Li2Hf2O5 (P4/mmm)

This crystal was built from Na2Hf2O5 (P4/mmm) by replacing Na by Li.

Method
PBE: plane-wave DFT (Quantum ESPRESSO), gave the structure
MACE-MPA-0: machine-learned potential, relaxed for itself
revTPSS: meta-GGA DFT (VASP), at the PBE geometry

Computing times, on virtual CPUs of a shared server
Method | k-points | One run
PBE (Quantum ESPRESSO) | 9×9×4 | 2.1 min on 4 CPUs
revTPSS (VASP) | 9×9×4 | not given
MACE-MPA-0 | n/a | under 1 s on 1 CPU
One run is the wall time to compute the 9-atom cell from scratch, at fixed geometry with those k-points, plus any analysis of its bands, orbitals and charges, which differs between methods.

A machine-learned potential finds that this structure, once disturbed, distorts and gains at least 276 meV per atom. In revTPSS, the valence edge lies off the points of symmetry and was only roughly located, which at times puts the hole mass 10% or more off.

Properties
Band gap (eV): PBE gives 1.83, revTPSS gives 1.78
Formation energy (eV/atom): PBE gives −2.714, MACE-MPA-0 gives −2.907
Volume per atom (Å³): PBE gives 13.62, MACE-MPA-0 gives 13.68
Harmonic-mean electron mass (m_e): PBE gives 0.519, revTPSS gives 0.495
Harmonic-mean hole mass (m_e): revTPSS gives 1.69
Highest TO phonon at Γ (cm⁻¹): MACE-MPA-0 gives 782

In PBE the gap is indirect; the valence edge is mainly O p; the conduction edge is mainly Li s and O s.

Stability
At 0 K, local-orbital LDA in the program SIESTA finds it unstable, with imaginary vibration at the zone centre (down to 204i cm⁻¹).

Structure
The crystal is tetragonal (P4/mmm). Its primitive cell in POSCAR format:
Li2Hf2O5
1.0
3.9466 0 0
0 3.9466 0
0 0 7.8712
O Li Hf
5 2 2
Direct
0.5 0 0.1895
0.5 0 0.8105
0.5 0.5 0.5
0 0.5 0.1895
0 0.5 0.8105
0 0 0
0 0 0.5
0.5 0.5 0.2464
0.5 0.5 0.7536